Relaxed structures: GaAl4PAs4

Films of GaAl4PAs4 with (010) faces were cut to different thicknesses. Each has the bulk's composition, and bare surfaces. Indices refer to the conventional cell of the ordered crystal (Cm). The in-plane lattice was held at the bulk's, and all atoms relaxed.

GaAl4PAs4 (Cm), relaxed in PBEsol (our DFT code):
{"group": "Cm", "cell": {"a": 20.685, "b": 3.984, "c": 5.622, "beta": 105.75}, "sites": [["Al", "2a", 0.1035, 0.5, 0.6004], ["Al", "2a", 0.2, 0, 0.213], ["Al", "2a", 0.4, 0, 0.3967], ["Al", "2a", 0.4997, 0.5, 0.9968], ["As", "2a", 0.0016, 0.5, 0.2516], ["As", "2a", 0.1015, 0, 0.8521], ["As", "2a", 0.2985, 0, 0.0485], ["As", "2a", 0.3983, 0.5, 0.6478], ["Ga", "2a", 0.2967, 0.5, 0.7934], ["P", "2a", 0.2002, 0.5, 0.4496]]}

GaAl4PAs4 (Cm), relaxed in GAM (VASP):
{"group": "Cm", "cell": {"a": 21.002, "b": 4.042, "c": 5.71, "beta": 105.77}, "sites": [["Al", "2a", 0.0003, 0, 0.9962], ["Al", "2a", 0.1042, 0.5, 0.5993], ["Al", "2a", 0.1994, 0, 0.217], ["Al", "2a", 0.4004, 0, 0.3962], ["As", "2a", 0.0019, 0.5, 0.2505], ["As", "2a", 0.102, 0, 0.8516], ["As", "2a", 0.2979, 0, 0.053], ["As", "2a", 0.3991, 0.5, 0.6467], ["Ga", "2a", 0.2957, 0.5, 0.7917], ["P", "2a", 0.1991, 0.5, 0.4477]]}

The (010) surface of GaAl4PAs4 (Cm), 4.0 Å film, relaxed in HSE06 (our DFT code):
20
Lattice="19.9449 -0.0003 0 -0.0019 5.6349 0 0 0 14.992" pbc="T T F"
As 3.975 1.637 6.195
As 7.994 1.636 6.208
As 12.007 1.629 6.28
As 19.902 1.633 6.276
P 15.955 1.632 6.486
Al 5.983 2.615 7.144
Al 1.983 2.592 7.207
Al 9.983 2.586 7.228
Ga 13.993 2.594 7.302
Al 17.916 2.576 7.312
Ga 4.019 5.412 7.69
Al 7.942 5.393 7.68
Al 0.009 5.403 7.764
Al 11.955 5.409 7.785
Al 15.954 5.432 7.848
P 5.981 4.45 8.506
As 2.034 4.447 8.712
As 9.928 4.451 8.716
As 13.947 4.454 8.798
As 17.966 4.453 8.784

The (010) surface of GaAl4PAs4 (Cm), 4.0 Å film, relaxed in PBEsol (our DFT code):
20
Lattice="19.9079 0.0002 0 -0.0017 5.6224 0 0 0 14.992" pbc="T T F"
As 3.966 1.632 6.185
As 7.982 1.643 6.189
As 11.99 1.637 6.265
As 19.863 1.641 6.263
P 15.921 1.638 6.474
Al 1.98 2.577 7.23
Al 5.971 2.6 7.16
Al 9.966 2.572 7.248
Ga 13.966 2.582 7.317
Al 17.882 2.563 7.337
Al 0.011 5.383 7.744
Ga 4.012 5.393 7.675
Al 7.927 5.374 7.655
Al 11.933 5.388 7.762
Al 15.924 5.411 7.832
P 5.966 4.449 8.518
As 2.035 4.448 8.727
As 9.908 4.452 8.729
As 13.919 4.444 8.807
As 17.935 4.454 8.803

The (010) surface of GaAl4PAs4 (Cm), 4.0 Å film, relaxed in r2SCAN (our DFT code):
20
Lattice="19.9263 0.0003 0 -0.0017 5.6296 0 0 0 14.992" pbc="T T F"
As 3.972 1.631 6.2
As 7.988 1.635 6.215
As 12 1.628 6.289
As 19.883 1.632 6.283
P 15.935 1.632 6.492
Al 5.976 2.612 7.139
Al 1.983 2.59 7.201
Al 9.975 2.585 7.225
Ga 13.979 2.593 7.302
Al 17.898 2.575 7.309
Ga 4.015 5.407 7.69
Al 7.934 5.39 7.683
Al 0.011 5.4 7.767
Al 11.945 5.405 7.791
Al 15.938 5.427 7.853
P 5.971 4.447 8.5
As 2.036 4.442 8.703
As 9.919 4.447 8.709
As 13.934 4.446 8.792
As 17.95 4.45 8.777

The (010) surface of GaAl4PAs4 (Cm), 4.0 Å film, relaxed in GAM (VASP):
20
Lattice="20.2121 0.002 0 -0.0013 5.7103 0 0 0 14.992" pbc="T T F"
As 8.096 1.64 6.205
As 12.159 1.636 6.244
As 4.028 1.665 6.197
As 20.167 1.643 6.269
P 16.187 1.645 6.523
Al 6.068 2.669 7.128
Al 2 2.645 7.197
Al 10.117 2.633 7.197
Ga 14.196 2.632 7.269
Al 18.145 2.616 7.285
Ga 4.089 5.486 7.723
Al 8.038 5.47 7.707
Al 0.011 5.487 7.796
Al 12.105 5.501 7.795
Al 16.173 5.525 7.864
P 6.08 4.5 8.469
As 2.052 4.49 8.748
As 10.061 4.497 8.723
As 14.133 4.521 8.795
As 18.201 4.497 8.787

The (010) surface of GaAl4PAs4 (Cm), 6.0 Å film, relaxed in HSE06 (our DFT code):
30
Lattice="19.9449 -0.0003 0 -0.0019 5.6349 0 0 0 16.9841" pbc="T T F"
As 4.011 1.398 6.262
As 7.953 1.403 6.284
As 11.993 1.383 6.258
As 19.918 1.386 6.262
P 15.959 1.422 6.381
Al 1.987 2.591 6.863
Al 9.98 2.587 6.878
Ga 14.006 2.592 6.873
Al 17.907 2.586 6.883
Al 5.977 2.66 6.898
Ga 4.048 0.227 8.492
Al 7.914 0.225 8.492
Al 11.963 0.246 8.492
Al 0.003 0.253 8.492
Al 15.963 0.287 8.492
As 2.009 4.421 8.492
P 5.982 4.416 8.492
As 9.948 4.428 8.492
As 13.974 4.439 8.492
As 17.943 4.431 8.492
Al 1.987 2.591 10.121
Al 9.98 2.587 10.106
Ga 14.006 2.592 10.111
Al 17.907 2.586 10.101
Al 5.977 2.66 10.086
P 15.959 1.422 10.603
As 4.011 1.398 10.722
As 7.953 1.403 10.7
As 11.993 1.383 10.726
As 19.918 1.386 10.722

The (010) surface of GaAl4PAs4 (Cm), 6.0 Å film, relaxed in PBEsol (our DFT code):
30
Lattice="19.9079 0.0002 0 -0.0017 5.6224 0 0 0 16.9841" pbc="T T F"
As 11.979 1.373 6.246
As 19.879 1.377 6.25
As 4.003 1.377 6.256
As 7.94 1.387 6.273
P 15.921 1.413 6.369
Al 1.984 2.578 6.88
Al 5.966 2.644 6.914
Al 9.965 2.57 6.898
Ga 13.979 2.581 6.891
Al 17.87 2.574 6.902
Ga 4.046 0.244 8.492
Al 7.893 0.245 8.492
Al 0.006 0.281 8.492
Al 11.94 0.268 8.492
Al 15.931 0.309 8.492
As 2.011 4.428 8.492
P 5.967 4.417 8.492
As 9.925 4.433 8.492
As 13.947 4.438 8.492
As 17.912 4.439 8.492
Al 1.984 2.578 10.104
Al 5.966 2.644 10.07
Al 9.965 2.57 10.086
Ga 13.979 2.581 10.093
Al 17.87 2.574 10.082
P 15.921 1.413 10.616
As 4.003 1.377 10.728
As 7.94 1.387 10.711
As 11.979 1.373 10.738
As 19.879 1.377 10.735

The (010) surface of GaAl4PAs4 (Cm), 6.0 Å film, relaxed in r2SCAN (our DFT code):
30
Lattice="19.9263 0.0003 0 -0.0017 5.6296 0 0 0 16.9841" pbc="T T F"
As 4.006 1.396 6.267
As 7.949 1.402 6.287
As 11.986 1.385 6.261
As 19.898 1.391 6.266
P 15.939 1.424 6.382
Al 1.986 2.591 6.856
Al 9.973 2.586 6.871
Ga 13.992 2.588 6.875
Al 17.888 2.587 6.877
Al 5.973 2.656 6.891
Ga 4.042 0.224 8.492
Al 7.908 0.221 8.492
Al 11.952 0.242 8.492
Al 0.004 0.252 8.492
Al 15.946 0.283 8.492
As 2.008 4.414 8.492
P 5.973 4.408 8.492
As 9.939 4.42 8.492
As 13.96 4.431 8.492
As 17.926 4.425 8.492
Al 1.986 2.591 10.128
Al 9.973 2.586 10.113
Ga 13.992 2.588 10.109
Al 17.888 2.587 10.107
Al 5.973 2.656 10.093
P 15.939 1.424 10.602
As 4.006 1.396 10.717
As 7.949 1.402 10.697
As 11.986 1.385 10.723
As 19.898 1.391 10.718

The (010) surface of GaAl4PAs4 (Cm), 6.0 Å film, relaxed in GAM (VASP):
30
Lattice="20.2121 0.002 0 -0.0013 5.7103 0 0 0 16.9841" pbc="T T F"
As 4.073 1.437 6.224
As 12.151 1.395 6.214
As 20.174 1.404 6.222
As 8.051 1.413 6.257
P 16.192 1.458 6.402
Al 2.005 2.625 6.83
Ga 14.214 2.642 6.828
Al 10.111 2.606 6.859
Al 18.137 2.616 6.868
Al 6.065 2.709 6.887
Ga 4.126 0.204 8.492
Al 7.992 0.203 8.492
Al 12.11 0.255 8.492
Al 16.185 0.326 8.492
Al 20.207 0.264 8.492
P 6.078 4.447 8.492
As 2.023 4.465 8.492
As 10.074 4.477 8.492
As 14.168 4.528 8.492
As 18.176 4.494 8.492
Al 10.111 2.606 10.125
Al 18.137 2.616 10.116
Al 6.065 2.709 10.097
Al 2.005 2.625 10.154
Ga 14.214 2.642 10.156
P 16.192 1.458 10.582
As 8.051 1.413 10.727
As 4.073 1.437 10.76
As 12.151 1.395 10.77
As 20.174 1.404 10.762

The (010) surface of GaAl4PAs4 (Cm), 8.0 Å film, relaxed in HSE06 (our DFT code):
40
Lattice="19.9449 -0.0003 0 -0.0019 5.6349 0 0 0 18.9761" pbc="T T F"
As 4.01 1.398 6.231
As 7.957 1.402 6.242
As 12.005 1.387 6.238
As 19.906 1.387 6.239
P 15.957 1.414 6.403
Al 1.982 2.516 6.961
Al 9.983 2.514 6.977
Ga 14.006 2.544 6.991
Al 17.906 2.528 7.002
Al 5.981 2.586 6.998
Ga 4.041 0.12 8.347
Al 7.923 0.126 8.342
Al 11.967 0.149 8.366
Al 15.959 0.208 8.424
Al 19.943 0.152 8.362
As 2.003 4.358 8.531
P 5.986 4.362 8.526
As 9.953 4.364 8.535
As 13.978 4.377 8.567
As 17.933 4.367 8.569
As 11.977 1.54 10.445
P 15.959 1.545 10.45
As 19.926 1.546 10.442
As 4.007 1.559 10.409
As 7.961 1.55 10.407
Ga 14.013 2.937 10.629
Al 17.895 2.944 10.634
Al 1.994 2.967 10.61
Al 5.986 3.026 10.552
Al 9.969 2.969 10.614
Al 0.01 5.332 11.999
Al 7.932 5.346 11.974
Al 11.954 5.334 12.015
Ga 4.033 5.361 11.985
Al 15.953 5.403 11.978
P 5.983 4.232 12.573
As 2.032 4.204 12.738
As 9.933 4.204 12.737
As 13.981 4.215 12.745
As 17.928 4.219 12.734

The (010) surface of GaAl4PAs4 (Cm), 8.0 Å film, relaxed in PBEsol (our DFT code):
40
Lattice="19.9079 0.0002 0 -0.0017 5.6224 0 0 0 18.9761" pbc="T T F"
As 4.003 1.377 6.231
As 7.942 1.393 6.23
As 11.991 1.381 6.23
As 19.868 1.378 6.228
P 15.921 1.407 6.392
Al 1.979 2.496 6.99
Al 9.967 2.494 7.005
Ga 13.981 2.53 7.013
Al 17.872 2.513 7.03
Al 5.969 2.567 7.025
Al 7.904 0.138 8.338
Ga 4.036 0.125 8.352
Al 0 0.165 8.361
Al 11.948 0.16 8.364
Al 15.926 0.219 8.424
As 2.004 4.358 8.538
P 5.971 4.363 8.533
As 9.933 4.366 8.54
As 13.952 4.369 8.574
As 17.9 4.37 8.578
As 11.958 1.547 10.438
As 3.999 1.558 10.402
As 7.947 1.559 10.398
P 15.926 1.551 10.443
As 19.887 1.555 10.436
Ga 13.989 2.936 10.624
Al 17.858 2.949 10.638
Al 1.993 2.971 10.612
Al 5.971 3.03 10.553
Al 9.953 2.976 10.615
Al 7.917 5.324 11.946
Al 0.012 5.306 11.971
Ga 4.026 5.341 11.963
Al 11.932 5.307 11.986
Al 15.922 5.378 11.951
P 5.966 4.218 12.584
As 2.036 4.192 12.746
As 9.913 4.189 12.748
As 13.956 4.189 12.745
As 17.895 4.205 12.746

The (010) surface of GaAl4PAs4 (Cm), 8.0 Å film, relaxed in r2SCAN (our DFT code):
40
Lattice="19.9263 0.0003 0 -0.0017 5.6296 0 0 0 18.9761" pbc="T T F"
As 4.005 1.389 6.24
As 7.952 1.402 6.249
As 11.998 1.387 6.247
As 19.888 1.388 6.245
P 15.936 1.415 6.407
Al 1.982 2.519 6.948
Al 9.977 2.519 6.963
Ga 13.993 2.542 6.99
Al 17.888 2.532 6.99
Al 5.974 2.587 6.984
Al 7.916 0.126 8.346
Ga 4.036 0.118 8.354
Al 11.957 0.148 8.371
Al -0.001 0.151 8.365
Al 15.943 0.205 8.426
As 2.003 4.351 8.524
P 5.978 4.357 8.52
As 9.944 4.358 8.529
As 13.965 4.369 8.563
As 17.917 4.362 8.562
As 7.954 1.547 10.414
As 19.908 1.543 10.447
As 4.002 1.554 10.413
As 11.967 1.537 10.452
P 15.942 1.542 10.456
Al 5.979 3.019 10.55
Ga 13.999 2.933 10.622
Al 17.879 2.941 10.631
Al 1.993 2.962 10.605
Al 9.961 2.966 10.611
Al 0.013 5.334 12.013
Al 7.924 5.347 11.986
Al 11.944 5.334 12.028
Ga 4.029 5.357 11.986
Al 15.936 5.402 11.992
P 5.972 4.229 12.569
As 2.034 4.201 12.73
As 9.924 4.202 12.731
As 13.967 4.204 12.737
As 17.914 4.217 12.727

The (010) surface of GaAl4PAs4 (Cm), 8.0 Å film, relaxed in GAM (VASP):
40
Lattice="20.2121 0.002 0 -0.0013 5.7103 0 0 0 18.9761" pbc="T T F"
As 4.075 1.439 6.187
As 8.047 1.417 6.204
As 12.16 1.394 6.168
As 20.164 1.402 6.188
P 16.194 1.44 6.414
Al 2 2.563 6.889
Al 10.115 2.551 6.9
Ga 14.215 2.592 6.902
Al 18.135 2.576 6.938
Al 6.067 2.659 6.957
Ga 4.112 0.106 8.338
Al 8.011 0.109 8.328
Al 12.116 0.145 8.333
Al 20.208 0.149 8.346
Al 16.181 0.231 8.415
As 2.021 4.395 8.513
P 6.082 4.406 8.514
As 10.08 4.405 8.5
As 18.168 4.419 8.543
As 14.173 4.451 8.525
As 8.062 1.563 10.433
As 12.127 1.541 10.463
As 4.067 1.595 10.451
P 16.188 1.552 10.463
As 20.187 1.551 10.476
Al 2.01 2.999 10.643
Al 10.101 3.004 10.63
Ga 14.218 2.962 10.638
Al 18.117 2.965 10.648
Al 6.074 3.085 10.561
Al 8.028 5.43 12.038
Al 16.172 5.515 12.019
Al 0.008 5.405 12.076
Ga 4.108 5.447 12.074
Al 12.106 5.419 12.087
P 6.087 4.294 12.563
As 2.053 4.248 12.808
As 10.058 4.257 12.788
As 14.181 4.295 12.789
As 18.152 4.273 12.772
